Relaxed structures: Ga2NAs

In Ga2NAs, every As atom was replaced by P or Sb. Each began in the structure of Ga2NAs, and the atoms and the lattice relaxed within its symmetry.

Ga2NAs (P3m1), relaxed in r2SCAN (GPAW):
{"group": "P3m1", "cell": {"a": 3.609, "c": 23.86}, "sites": [["As", "1a", 0, 0, 0.466], ["As", "1a", 0, 0, 0.7183], ["As", "1c", "2/3", "1/3", 0.3204], ["As", "1c", "2/3", "1/3", 0.8637], ["Ga", "1a", 0, 0, 0.1146], ["Ga", "1a", 0, 0, 0.3645], ["Ga", "1a", 0, 0, 0.615], ["Ga", "1a", 0, 0, 0.9086], ["Ga", "1c", "2/3", "1/3", 0.0124], ["Ga", "1c", "2/3", "1/3", 0.2167], ["Ga", "1c", "2/3", "1/3", 0.511], ["Ga", "1c", "2/3", "1/3", 0.7621], ["N", "1a", 0, 0, 0.1969], ["N", "1a", 0, 0, 0.9914], ["N", "1c", "2/3", "1/3", 0.0946], ["N", "1c", "2/3", "1/3", 0.5938]]}

Ga2NP (P3m1), relaxed in PBE (VASP):
{"group": "P3m1", "cell": {"a": 3.561, "c": 23.441}, "sites": [["Ga", "1a", 0, 0, 0.1167], ["Ga", "1a", 0, 0, 0.3667], ["Ga", "1a", 0, 0, 0.617], ["Ga", "1a", 0, 0, 0.9019], ["Ga", "1c", "2/3", "1/3", 0.0098], ["Ga", "1c", "2/3", "1/3", 0.2237], ["Ga", "1c", "2/3", "1/3", 0.509], ["Ga", "1c", "2/3", "1/3", 0.7597], ["N", "1a", 0, 0, 0.2006], ["N", "1a", 0, 0, 0.9864], ["N", "1c", "2/3", "1/3", 0.0937], ["N", "1c", "2/3", "1/3", 0.5933], ["P", "1a", 0, 0, 0.4671], ["P", "1a", 0, 0, 0.7187], ["P", "1c", "2/3", "1/3", 0.3257], ["P", "1c", "2/3", "1/3", 0.8601]]}

Ga2NSb (P3m1), unstable to distortion according to a learned potential, relaxed in PBE (VASP) (doubtful):
{"group": "P3m1", "cell": {"a": 3.189, "c": 34.398}, "sites": [["Ga", "1a", 0, 0, 0.1121], ["Ga", "1a", 0, 0, 0.3639], ["Ga", "1a", 0, 0, 0.613], ["Ga", "1a", 0, 0, 0.9576], ["Ga", "1c", "2/3", "1/3", 0.0356], ["Ga", "1c", "2/3", "1/3", 0.1894], ["Ga", "1c", "2/3", "1/3", 0.5344], ["Ga", "1c", "2/3", "1/3", 0.7866], ["N", "1a", 0, 0, 0.0168], ["N", "1a", 0, 0, 0.1697], ["N", "1c", "2/3", "1/3", 0.0932], ["N", "1c", "2/3", "1/3", 0.5939], ["Sb", "1a", 0, 0, 0.4491], ["Sb", "1a", 0, 0, 0.6935], ["Sb", "1c", "2/3", "1/3", 0.2694], ["Sb", "1c", "2/3", "1/3", 0.8717]]}

Ga2NSb (P3m1), unstable to distortion according to a learned potential, relaxed in r2SCAN (GPAW):
{"group": "P3m1", "cell": {"a": 3.166, "c": 34.863}, "sites": [["Ga", "1a", 0, 0, 0.1124], ["Ga", "1a", 0, 0, 0.3643], ["Ga", "1a", 0, 0, 0.6135], ["Ga", "1a", 0, 0, 0.9601], ["Ga", "1c", "2/3", "1/3", 0.0368], ["Ga", "1c", "2/3", "1/3", 0.1887], ["Ga", "1c", "2/3", "1/3", 0.5363], ["Ga", "1c", "2/3", "1/3", 0.7895], ["N", "1a", 0, 0, 0.0176], ["N", "1a", 0, 0, 0.1687], ["N", "1c", "2/3", "1/3", 0.0932], ["N", "1c", "2/3", "1/3", 0.5938], ["Sb", "1a", 0, 0, 0.4461], ["Sb", "1a", 0, 0, 0.6913], ["Sb", "1c", "2/3", "1/3", 0.2663], ["Sb", "1c", "2/3", "1/3", 0.8713]]}

Ga2NSb (P3m1), held on the lattice of Ga2NAs, relaxed in PBE (VASP):
{"group": "P3m1", "cell": {"a": 3.645, "c": 24.137}, "sites": [["Ga", "1a", 0, 0, 0.1066], ["Ga", "1a", 0, 0, 0.3574], ["Ga", "1a", 0, 0, 0.608], ["Ga", "1a", 0, 0, 0.9319], ["Ga", "1c", "2/3", "1/3", 0.0201], ["Ga", "1c", "2/3", "1/3", 0.1922], ["Ga", "1c", "2/3", "1/3", 0.5161], ["Ga", "1c", "2/3", "1/3", 0.7714], ["N", "1a", 0, 0, 0.0118], ["N", "1a", 0, 0, 0.1866], ["N", "1c", "2/3", "1/3", 0.101], ["N", "1c", "2/3", "1/3", 0.5947], ["Sb", "1a", 0, 0, 0.4601], ["Sb", "1a", 0, 0, 0.715], ["Sb", "1c", "2/3", "1/3", 0.3018], ["Sb", "1c", "2/3", "1/3", 0.8753]]}
